Monoclinic TiMo3S4Se4 from first principles

TiMo3S4Se4 was modelled from WMo3S4Se4 (Pm; itself made from MoSe2 by substitution) by replacing W by Ti.

How was it computed?
The geometry is from PBE+D3(BJ) (VASP, 450 eV cutoff) under symmetry constraints.

Computing times, on virtual CPUs of a shared server
Method | k-points | One run
PBE+D3(BJ) (VASP) | 6×11×3 | 1.8 min on 8 CPUs
One run is the wall time to compute the 12-atom cell from scratch, at fixed geometry with those k-points, plus any analysis of its bands, orbitals and charges, which differs between methods.

The density of states is a broadened average over interpolated bands, and can be 20% or more from the value at the Fermi level itself. The formation energy's elemental references include the S8 molecule.

Where are the atoms?
The crystal is monoclinic (Pm). Its primitive cell in extended XYZ format, in Å:
12
Lattice="5.6413 0 -0.0139 0 3.2393 0 -0.2279 0 12.2868" pbc="T T T"
S 1.797 1.62 1.511
S 0.777 0 7.707
S 1.801 1.62 4.628
S 3.603 1.62 10.709
Se 0.791 0 10.922
Se 4.616 0 1.408
Se 3.597 1.62 7.502
Se 4.632 0 4.704
Mo 1.722 1.62 9.211
Mo 3.626 1.62 3.062
Mo 4.547 0 9.204
Ti 0.971 0 3.069

What does the calculation predict?
Property | PBE+D3(BJ)
Formation energy (eV/atom) | −0.887
Volume per atom (Å³) | 18.71
Density of states within 0.4 eV of E_F (states/eV per atom) | 0.30

It has no band gap in PBE+D3(BJ), and the states at the Fermi level are mainly Mo d and Ti d.